Relaxed structures: Ti3Si3N8

In Ti3Si3N8, every Ti atom was replaced by Zr or Hf. Each began in the structure of Ti3Si3N8, and the atoms and the lattice relaxed within its symmetry.

Zr3Si3N8 (P-6), held on the lattice of Ti3Si3N8, relaxed in PBE:
{"group": "P-6", "cell": {"a": 8.08, "c": 3.052}, "sites": [["N", "1b", 0, 0, 0.5], ["N", "1c", "1/3", "2/3", 0], ["N", "3j", 0.4153, 0.0406, 0], ["N", "3k", 0.0601, 0.707, 0.5], ["Si", "3j", 0.1015, 0.6199, 0], ["Zr", "3k", 0.2723, 0.0689, 0.5]]}
